Relaxed structures: Ag6InSb

In Ag6InSb, a fraction x of the Ag atoms was replaced by Pd. Every composition used one cell of 8 atoms with 6 of these sites, and the atoms and the lattice relaxed.

Ag6InSb (I4/mmm), relaxed in r2SCAN (our DFT code):
{"group": "I4/mmm", "cell": {"a": 5.069, "c": 12.02}, "sites": [["Ag", "4e", 0, 0, 0.2464], ["Ag", "8g", 0, 0.5, 0.132], ["In", "2a", 0, 0, 0], ["Sb", "2b", 0, 0, 0.5]]}

Ag6InSb (I4/mmm), relaxed in MS-PBEl (VASP):
{"group": "I4/mmm", "cell": {"a": 5.049, "c": 11.914}, "sites": [["Ag", "4e", 0, 0, 0.2472], ["Ag", "8g", 0, 0.5, 0.1304], ["In", "2a", 0, 0, 0], ["Sb", "2b", 0, 0, 0.5]]}

Ag4Pd2InSb (Immm), unstable to distortion according to a learned potential, relaxed in PBEsol (our DFT code):
{"group": "Immm", "cell": {"a": 4.819, "b": 4.829, "c": 12.03}, "sites": [["Ag", "4i", 0, 0, 0.2482], ["Ag", "4j", 0, 0.5, 0.3645], ["In", "2a", 0, 0, 0], ["Pd", "4j", 0, 0.5, 0.1205], ["Sb", "2c", 0, 0, 0.5]]}

Ag4Pd2InSb (Immm), unstable to distortion according to a learned potential, relaxed in MS-PBEl (VASP):
{"group": "Immm", "cell": {"a": 4.846, "b": 4.865, "c": 12.12}, "sites": [["Ag", "4i", 0, 0, 0.2483], ["Ag", "4j", 0, 0.5, 0.3654], ["In", "2a", 0, 0, 0], ["Pd", "4j", 0, 0.5, 0.1194], ["Sb", "2c", 0, 0, 0.5]]}

Ag4Pd2InSb (Immm), unstable to distortion according to a learned potential, relaxed in HSE06 (our DFT code):
{"group": "Immm", "cell": {"a": 4.846, "b": 4.875, "c": 12.346}, "sites": [["Ag", "4i", 0, 0, 0.2486], ["Ag", "4j", 0, 0.5, 0.3646], ["In", "2a", 0, 0, 0], ["Pd", "4j", 0, 0.5, 0.1184], ["Sb", "2c", 0, 0, 0.5]]}

Ag3Pd3InSb (Imm2), relaxed in PBEsol (our DFT code):
{"group": "Imm2", "cell": {"a": 4.763, "b": 4.768, "c": 11.997}, "sites": [["Ag", "2a", 0, 0, 0.2479], ["Ag", "2a", 0, 0, 0.752], ["Ag", "2b", 0, 0.5, 0.6335], ["In", "2a", 0, 0, 0.9972], ["Pd", "2b", 0, 0.5, 0.1213], ["Pd", "2b", 0, 0.5, 0.3783], ["Pd", "2b", 0, 0.5, 0.8774], ["Sb", "2a", 0, 0, 0.4922]]}

Ag3Pd3InSb (Imm2), relaxed in MS-PBEl (VASP):
{"group": "Imm2", "cell": {"a": 4.781, "b": 4.788, "c": 12.129}, "sites": [["Ag", "2a", 0, 0, 0.2482], ["Ag", "2a", 0, 0, 0.7522], ["Ag", "2b", 0, 0.5, 0.633], ["In", "2a", 0, 0, 0.9971], ["Pd", "2b", 0, 0.5, 0.1192], ["Pd", "2b", 0, 0.5, 0.3804], ["Pd", "2b", 0, 0.5, 0.8785], ["Sb", "2a", 0, 0, 0.4914]]}

Ag3Pd3InSb (Imm2), relaxed in HSE06 (our DFT code):
{"group": "Imm2", "cell": {"a": 4.751, "b": 4.758, "c": 12.499}, "sites": [["Ag", "2a", 0, 0, 0.2479], ["Ag", "2a", 0, 0, 0.7503], ["Ag", "2b", 0, 0.5, 0.8659], ["In", "2a", 0, 0, 0.0037], ["Pd", "2b", 0, 0.5, 0.1155], ["Pd", "2b", 0, 0.5, 0.3862], ["Pd", "2b", 0, 0.5, 0.6212], ["Sb", "2a", 0, 0, 0.5093]]}

AgPd5InSb (I4mm), unstable to distortion according to a learned potential, relaxed in PBEsol (our DFT code):
{"group": "I4mm", "cell": {"a": 4.765, "c": 11.473}, "sites": [["Ag", "2a", 0, 0, 0.2487], ["In", "2a", 0, 0, 0.9954], ["Pd", "2a", 0, 0, 0.7498], ["Pd", "4b", 0, 0.5, 0.1239], ["Pd", "4b", 0, 0.5, 0.376], ["Sb", "2a", 0, 0, 0.5063]]}

AgPd5InSb (I4mm), unstable to distortion according to a learned potential, relaxed in MS-PBEl (VASP):
{"group": "I4mm", "cell": {"a": 4.79, "c": 11.51}, "sites": [["Ag", "2a", 0, 0, 0.2489], ["In", "2a", 0, 0, 0.995], ["Pd", "2a", 0, 0, 0.7493], ["Pd", "4b", 0, 0.5, 0.1229], ["Pd", "4b", 0, 0.5, 0.3771], ["Sb", "2a", 0, 0, 0.5067]]}

AgPd5InSb (I4mm), unstable to distortion according to a learned potential, relaxed in HSE06 (our DFT code):
{"group": "I4mm", "cell": {"a": 4.795, "c": 11.605}, "sites": [["Ag", "2a", 0, 0, 0.2491], ["In", "2a", 0, 0, 0.9942], ["Pd", "2a", 0, 0, 0.749], ["Pd", "4b", 0, 0.5, 0.1211], ["Pd", "4b", 0, 0.5, 0.3788], ["Sb", "2a", 0, 0, 0.5078]]}

Pd6InSb (I4/mmm), unstable to distortion according to a learned potential, relaxed in PBEsol (our DFT code):
{"group": "I4/mmm", "cell": {"a": 4.753, "c": 11.294}, "sites": [["In", "2a", 0, 0, 0], ["Pd", "4e", 0, 0, 0.2508], ["Pd", "8g", 0, 0.5, 0.1247], ["Sb", "2b", 0, 0, 0.5]]}

Pd6InSb (I4/mmm), unstable to distortion according to a learned potential, relaxed in MS-PBEl (VASP):
{"group": "I4/mmm", "cell": {"a": 4.777, "c": 11.32}, "sites": [["In", "2a", 0, 0, 0], ["Pd", "4e", 0, 0, 0.2514], ["Pd", "8g", 0, 0.5, 0.1241], ["Sb", "2b", 0, 0, 0.5]]}

Pd6InSb (I4/mmm), unstable to distortion according to a learned potential, relaxed in HSE06 (our DFT code):
{"group": "I4/mmm", "cell": {"a": 4.781, "c": 11.375}, "sites": [["In", "2a", 0, 0, 0], ["Pd", "4e", 0, 0, 0.2521], ["Pd", "8g", 0, 0.5, 0.1225], ["Sb", "2b", 0, 0, 0.5]]}
